Crystal record: ZrPt2S2Se4 (P-3m1)

ZrPt2S2Se4 was derived from TiPt2S2Se4 (P-3m1; itself made from PtSe2 by substitution) by replacing Ti by Zr.

We optimised the atoms and lattice with plane-wave r2SCAN+D3(BJ) in VASP, keeping the symmetry. We then ran the hybrid HSE06+D3(BJ) (VASP) and TPSS (VASP) on the result. For comparison we relaxed it with rev-vdW-DF2 (VASP).

Computing times, on virtual CPUs of a shared Intel Xeon server
Method | k-points | One run
r2SCAN+D3(BJ) (VASP) | 10×10×2 | not given
r2SCAN+D3(BJ) (GPAW) | 10×10×2 | 7.8 min on 8 CPUs
rev-vdW-DF2 (VASP) | 10×10×2 | not given
TPSS (VASP) | 10×10×2 | not given
MS0 (VASP) | 10×10×2 | not given
HSE06+D3(BJ) (VASP) | 5×5×1 | not given
N12-SX (VASP) | 5×5×1 | not given
One run is the wall time to compute the 9-atom cell from scratch, at fixed geometry with those k-points, plus any analysis of its bands, orbitals and charges, which differs between methods.

Spin-orbit coupling is left out of the properties listed below, though the crystal holds Pt. The formation energy's elemental references include the S8 molecule. The density of states is a broadened average over interpolated bands, and can be 20% or more from the value at the Fermi level itself. A review of the runs doubts the band gap from r2SCAN+D3(BJ) (VASP) and MS0 (VASP), as the smearing may have much effect on the result.

The crystal is trigonal (P-3m1). Its primitive cell in POSCAR format:
ZrPt2S2Se4
1.0
1.8491 3.2027 0
-3.6982 0 0
0 0 16.6465
S Zr Se Pt
2 1 4 2
Direct
0.3333 0.6667 0.0861
0.6667 0.3333 0.9139
0 0 0
0.6667 0.3333 0.2618
0.6667 0.3333 0.5805
0.3333 0.6667 0.4195
0.3333 0.6667 0.7382
0 0 0.3411
0 0 0.6589

Property | r2SCAN+D3(BJ) | HSE06+D3(BJ) | rev-vdW-DF2 | TPSS
Band gap (eV) | 0.06 | 0.23 | 0.00 | 0.00
Formation energy (eV/atom) | −0.917 | n/a | −0.813 | n/a
Volume per atom (Å³) | 21.91 | n/a | 21.66 | n/a
Density of states at E_F (states/eV per atom) | n/a | n/a | 0.16 | 0.14

The tight-binding model GFN1-xTB has no result, as it relaxes the crystal to another structure.